Relaxed structures: K2PtS2

Biaxial strain was applied to K2PtS2 in the (010) plane. Positive strain is tensile. The atoms and the rest of the lattice relaxed, so that the only stress is the imposed one.

K2PtS2 (Immm), +1% biaxial strain in the (010) plane, relaxed in r2SCAN:
{"group": "Immm", "cell": {"a": 3.653, "b": 7.056, "c": 9.496}, "sites": [["K", "4i", 0, 0, 0.3067], ["Pt", "2b", 0, 0.5, 0.5], ["S", "4g", 0, 0.2163, 0]]}

K2PtS2 (Immm), +1% biaxial strain in the (010) plane, relaxed in PBEsol:
{"group": "Immm", "cell": {"a": 3.644, "b": 6.934, "c": 9.462}, "sites": [["K", "4i", 0, 0, 0.3064], ["Pt", "2b", 0, 0.5, 0.5], ["S", "4g", 0, 0.2167, 0]]}

K2PtS2 (Immm), +2% biaxial strain in the (010) plane, relaxed in r2SCAN:
{"group": "Immm", "cell": {"a": 3.689, "b": 7.008, "c": 9.59}, "sites": [["K", "4i", 0, 0, 0.3066], ["Pt", "2b", 0, 0.5, 0.5], ["S", "4g", 0, 0.2163, 0]]}

K2PtS2 (Immm), +2% biaxial strain in the (010) plane, relaxed in PBEsol:
{"group": "Immm", "cell": {"a": 3.68, "b": 6.885, "c": 9.555}, "sites": [["K", "4i", 0, 0, 0.3063], ["Pt", "2b", 0, 0.5, 0.5], ["S", "4g", 0, 0.2167, 0]]}

K2PtS2 (Immm), +3% biaxial strain in the (010) plane, relaxed in r2SCAN:
{"group": "Immm", "cell": {"a": 3.725, "b": 6.962, "c": 9.684}, "sites": [["K", "4i", 0, 0, 0.3065], ["Pt", "2b", 0, 0.5, 0.5], ["S", "4g", 0, 0.2163, 0]]}

K2PtS2 (Immm), +3% biaxial strain in the (010) plane, relaxed in PBEsol:
{"group": "Immm", "cell": {"a": 3.716, "b": 6.837, "c": 9.649}, "sites": [["K", "4i", 0, 0, 0.3064], ["Pt", "2b", 0, 0.5, 0.5], ["S", "4g", 0, 0.2166, 0]]}

K2PtS2 (Immm), +3% biaxial strain in the (010) plane, other dimensions held, relaxed in r2SCAN:
{"group": "Immm", "cell": {"a": 3.725, "b": 7.106, "c": 9.684}, "sites": [["K", "4i", 0, 0, 0.3067], ["Pt", "2b", 0, 0.5, 0.5], ["S", "4g", 0, 0.2129, 0]]}

K2PtS2 (Immm), +3% biaxial strain in the (010) plane, other dimensions held, relaxed in PBEsol:
{"group": "Immm", "cell": {"a": 3.716, "b": 6.986, "c": 9.649}, "sites": [["K", "4i", 0, 0, 0.3065], ["Pt", "2b", 0, 0.5, 0.5], ["S", "4g", 0, 0.2129, 0]]}
